Relaxed structures: Ta2SnO6

Biaxial strain was applied to Ta2SnO6 in the (010) plane. Positive strain is tensile. The atoms and the rest of the lattice relaxed, so that the only stress is the imposed one.

Ta2SnO6 (C2/c), -1.5% biaxial strain in the (010) plane, relaxed in HSE06:
{"group": "C2/c", "cell": {"a": 17.015, "b": 4.927, "c": 5.483, "beta": 91.59}, "sites": [["O", "8f", 0.0725, 0.4189, 0.5955], ["O", "8f", 0.1434, 0.041, 0.9318], ["O", "8f", 0.2183, 0.4363, 0.3517], ["Sn", "4e", 0, 0.2692, 0.25], ["Ta", "8f", 0.1697, 0.2554, 0.6661]]}

Ta2SnO6 (C2/c), -1.5% biaxial strain in the (010) plane, relaxed in PBEsol:
{"group": "C2/c", "cell": {"a": 16.967, "b": 4.922, "c": 5.464, "beta": 91.48}, "sites": [["O", "8f", 0.0719, 0.4203, 0.5926], ["O", "8f", 0.1423, 0.0422, 0.9347], ["O", "8f", 0.2185, 0.4342, 0.3501], ["Sn", "4e", 0, 0.2631, 0.25], ["Ta", "8f", 0.1695, 0.2569, 0.6668]]}

Ta2SnO6 (C2/c), -1.5% biaxial strain in the (010) plane, relaxed in r2SCAN:
{"group": "C2/c", "cell": {"a": 17.005, "b": 4.932, "c": 5.473, "beta": 91.38}, "sites": [["O", "8f", 0.0721, 0.4189, 0.5946], ["O", "8f", 0.1433, 0.0447, 0.9371], ["O", "8f", 0.2181, 0.4335, 0.3497], ["Sn", "4e", 0, 0.2681, 0.25], ["Ta", "8f", 0.1696, 0.2562, 0.6681]]}

Ta2SnO6 (C2/c), -3% biaxial strain in the (010) plane, relaxed in HSE06:
{"group": "C2/c", "cell": {"a": 16.756, "b": 4.988, "c": 5.399, "beta": 91.59}, "sites": [["O", "8f", 0.0716, 0.4178, 0.5961], ["O", "8f", 0.1423, 0.0448, 0.9412], ["O", "8f", 0.2176, 0.4319, 0.35], ["Sn", "4e", 0, 0.2662, 0.25], ["Ta", "8f", 0.1694, 0.255, 0.6712]]}

Ta2SnO6 (C2/c), -3% biaxial strain in the (010) plane, relaxed in PBEsol:
{"group": "C2/c", "cell": {"a": 16.708, "b": 4.985, "c": 5.381, "beta": 91.48}, "sites": [["O", "8f", 0.071, 0.4189, 0.5937], ["O", "8f", 0.1412, 0.0462, 0.945], ["O", "8f", 0.2177, 0.4297, 0.3485], ["Sn", "4e", 0, 0.2601, 0.25], ["Ta", "8f", 0.1692, 0.2564, 0.6726]]}

Ta2SnO6 (C2/c), -3% biaxial strain in the (010) plane, relaxed in r2SCAN:
{"group": "C2/c", "cell": {"a": 16.746, "b": 4.994, "c": 5.389, "beta": 91.38}, "sites": [["O", "8f", 0.0712, 0.4176, 0.5954], ["O", "8f", 0.1423, 0.0485, 0.9468], ["O", "8f", 0.2173, 0.4293, 0.348], ["Sn", "4e", 0, 0.2653, 0.25], ["Ta", "8f", 0.1693, 0.2557, 0.6734]]}

Ta2SnO6 (C2/c), -4.5% biaxial strain in the (010) plane, relaxed in HSE06:
{"group": "C2/c", "cell": {"a": 16.497, "b": 5.05, "c": 5.316, "beta": 91.59}, "sites": [["O", "8f", 0.0708, 0.4165, 0.5971], ["O", "8f", 0.1413, 0.0484, 0.9512], ["O", "8f", 0.2168, 0.4278, 0.3484], ["Sn", "4e", 0, 0.2632, 0.25], ["Ta", "8f", 0.1692, 0.2546, 0.6768]]}

Ta2SnO6 (C2/c), -4.5% biaxial strain in the (010) plane, relaxed in PBEsol:
{"group": "C2/c", "cell": {"a": 16.45, "b": 5.048, "c": 5.298, "beta": 91.48}, "sites": [["O", "8f", 0.0702, 0.4171, 0.5954], ["O", "8f", 0.1401, 0.0499, 0.9557], ["O", "8f", 0.2169, 0.4256, 0.347], ["Sn", "4e", 0, 0.2571, 0.25], ["Ta", "8f", 0.169, 0.2559, 0.679]]}

Ta2SnO6 (C2/c), -4.5% biaxial strain in the (010) plane, relaxed in r2SCAN:
{"group": "C2/c", "cell": {"a": 16.487, "b": 5.056, "c": 5.306, "beta": 91.38}, "sites": [["O", "8f", 0.0704, 0.4163, 0.5966], ["O", "8f", 0.1412, 0.0517, 0.9567], ["O", "8f", 0.2166, 0.4254, 0.3466], ["Sn", "4e", 0, 0.2624, 0.25], ["Ta", "8f", 0.1691, 0.2553, 0.6791]]}

Ta2SnO6 (C2/c), -4.5% biaxial strain in the (010) plane, other dimensions held, relaxed in HSE06:
{"group": "C2/c", "cell": {"a": 16.497, "b": 4.866, "c": 5.316, "beta": 91.59}, "sites": [["O", "8f", 0.0704, 0.4236, 0.5893], ["O", "8f", 0.1398, 0.0563, 0.9562], ["O", "8f", 0.2175, 0.4238, 0.3467], ["Sn", "4e", 0, 0.2514, 0.25], ["Ta", "8f", 0.1681, 0.2571, 0.6749]]}

Ta2SnO6 (C2/c), -4.5% biaxial strain in the (010) plane, other dimensions held, relaxed in PBEsol:
{"group": "C2/c", "cell": {"a": 16.45, "b": 4.859, "c": 5.298, "beta": 91.48}, "sites": [["O", "8f", 0.0699, 0.4244, 0.5867], ["O", "8f", 0.1385, 0.0586, 0.9618], ["O", "8f", 0.2176, 0.4207, 0.3453], ["Sn", "4e", 0, 0.2447, 0.25], ["Ta", "8f", 0.1679, 0.2586, 0.6779]]}

Ta2SnO6 (C2/c), -4.5% biaxial strain in the (010) plane, other dimensions held, relaxed in r2SCAN:
{"group": "C2/c", "cell": {"a": 16.487, "b": 4.87, "c": 5.306, "beta": 91.38}, "sites": [["O", "8f", 0.07, 0.4228, 0.5888], ["O", "8f", 0.1398, 0.0598, 0.9619], ["O", "8f", 0.2172, 0.421, 0.3448], ["Sn", "4e", 0, 0.2507, 0.25], ["Ta", "8f", 0.1681, 0.2576, 0.6774]]}
